Relaxed structures: Pt2Ni

Films of Pt2Ni with (100) faces were cut to different thicknesses. Each has the bulk's composition, and bare surfaces. Indices refer to the conventional cell of the ordered crystal (I4/mmm). On the cubic axes of the simpler crystal in which Ni and Pt aren't told apart, (100) is of the type {110}. The in-plane lattice was held at the bulk's, and all atoms relaxed.

Pt2Ni (I4/mmm), spin-polarized, relaxed in r2SCAN:
{"group": "I4/mmm", "cell": {"a": 2.745, "c": 11.049}, "sites": [["Ni", "2a", 0, 0, 0], ["Pt", "4e", 0, 0, 0.3439]]}

Pt2Ni (I4/mmm), spin-polarized, relaxed in PBEsol:
{"group": "I4/mmm", "cell": {"a": 2.719, "c": 11.024}, "sites": [["Ni", "2a", 0, 0, 0], ["Pt", "4e", 0, 0, 0.3428]]}

The (100) surface of Pt2Ni (I4/mmm), 4.1 Å film, spin-polarized, relaxed in r2SCAN:
9
Lattice="11.0492 0 0 0 2.7448 0 0 0 15.7154" pbc="T T F"
Pt 1.667 1.372 6.538
Pt 9.382 1.372 6.538
Ni 5.525 1.372 6.737
Ni 0 0 7.858
Pt 3.687 0 7.858
Pt 7.362 0 7.858
Ni 5.525 1.372 8.978
Pt 1.667 1.372 9.177
Pt 9.382 1.372 9.177

The (100) surface of Pt2Ni (I4/mmm), 4.1 Å film, spin-polarized, relaxed in PBEsol:
9
Lattice="11.0208 0 0 0 2.7187 0 0 0 15.7154" pbc="T T F"
Pt 1.66 1.359 6.517
Pt 9.36 1.359 6.517
Ni 5.51 1.359 6.742
Ni 0 0 7.858
Pt 3.646 0 7.858
Pt 7.375 0 7.858
Ni 5.51 1.359 8.974
Pt 1.66 1.359 9.198
Pt 9.36 1.359 9.198

The (100) surface of Pt2Ni (I4/mmm), 5.4 Å film, spin-polarized, relaxed in r2SCAN:
12
Lattice="11.0492 0 0 0 2.7448 0 0 0 17.0732" pbc="T T F"
Ni 5.525 1.372 6.273
Pt 1.356 1.372 6.829
Pt 9.693 1.372 6.829
Pt 3.613 0 7.287
Pt 7.436 0 7.287
Ni 0 0 8.508
Ni 5.525 1.372 8.565
Pt 1.912 1.372 9.786
Pt 9.138 1.372 9.786
Pt 4.169 0 10.244
Pt 6.88 0 10.244
Ni 0 0 10.801

The (100) surface of Pt2Ni (I4/mmm), 5.4 Å film, spin-polarized, relaxed in PBEsol:
12
Lattice="11.0208 0 0 0 2.7187 0 0 0 17.0732" pbc="T T F"
Ni 5.51 1.359 6.305
Pt 1.361 1.359 6.848
Pt 9.66 1.359 6.848
Pt 3.593 0 7.318
Pt 7.428 0 7.318
Ni 0 0 8.502
Ni 5.51 1.359 8.571
Pt 1.917 1.359 9.755
Pt 9.103 1.359 9.755
Pt 4.15 0 10.225
Pt 6.871 0 10.225
Ni 0 0 10.768

The (100) surface of Pt2Ni (I4/mmm), 6.8 Å film, spin-polarized, relaxed in r2SCAN:
15
Lattice="11.0492 0 0 0 2.7448 0 0 0 18.4309" pbc="T T F"
Pt 1.696 1.372 6.559
Pt 9.354 1.372 6.559
Ni 5.525 1.372 6.691
Ni 0 0 7.833
Pt 3.744 0 7.772
Pt 7.305 0 7.772
Pt 1.73 1.372 9.215
Ni 5.525 1.372 9.215
Pt 9.319 1.372 9.215
Ni 0 0 10.598
Pt 3.744 0 10.659
Pt 7.305 0 10.659
Ni 5.525 1.372 11.74
Pt 1.696 1.372 11.872
Pt 9.354 1.372 11.872

The (100) surface of Pt2Ni (I4/mmm), 6.8 Å film, spin-polarized, relaxed in PBEsol:
15
Lattice="11.0208 0 0 0 2.7187 0 0 0 18.4309" pbc="T T F"
Pt 1.641 1.359 6.59
Pt 9.38 1.359 6.59
Ni 5.51 1.359 6.747
Pt 3.718 0 7.742
Pt 7.302 0 7.742
Ni 0 0 7.933
Pt 1.79 1.359 9.215
Ni 5.51 1.359 9.215
Pt 9.23 1.359 9.215
Ni 0 0 10.498
Pt 3.718 0 10.689
Pt 7.302 0 10.689
Ni 5.51 1.359 11.684
Pt 1.641 1.359 11.841
Pt 9.38 1.359 11.841

The (100) surface of Pt2Ni (I4/mmm), 8.1 Å film, spin-polarized, relaxed in r2SCAN:
18
Lattice="11.0492 0 0 0 2.7448 0 0 0 19.7886" pbc="T T F"
Pt 1.522 1.372 6.609
Ni 5.525 1.372 6.606
Pt 9.527 1.372 6.609
Pt 3.642 0 7.642
Pt 7.408 0 7.642
Ni 0 0 8.061
Ni 5.525 1.372 8.94
Pt 1.68 1.372 9.38
Pt 9.37 1.372 9.38
Pt 3.845 0 10.408
Pt 7.204 0 10.408
Ni 0 0 10.848
Ni 5.525 1.372 11.728
Pt 1.883 1.372 12.146
Pt 9.166 1.372 12.146
Ni 0 0 13.183
Pt 4.002 0 13.179
Pt 7.047 0 13.179

The (100) surface of Pt2Ni (I4/mmm), 8.1 Å film, spin-polarized, relaxed in PBEsol:
18
Lattice="11.0208 0 0 0 2.7187 0 0 0 19.7886" pbc="T T F"
Pt 1.448 1.359 6.634
Pt 9.572 1.359 6.634
Ni 5.51 1.359 6.681
Pt 3.593 0 7.61
Pt 7.427 0 7.61
Ni 0 0 8.169
Ni 5.51 1.359 8.995
Pt 1.723 1.359 9.386
Pt 9.298 1.359 9.386
Pt 3.788 0 10.403
Pt 7.233 0 10.403
Ni 0 0 10.794
Ni 5.51 1.359 11.62
Pt 1.917 1.359 12.178
Pt 9.104 1.359 12.178
Ni 0 0 13.108
Pt 4.062 0 13.154
Pt 6.959 0 13.154
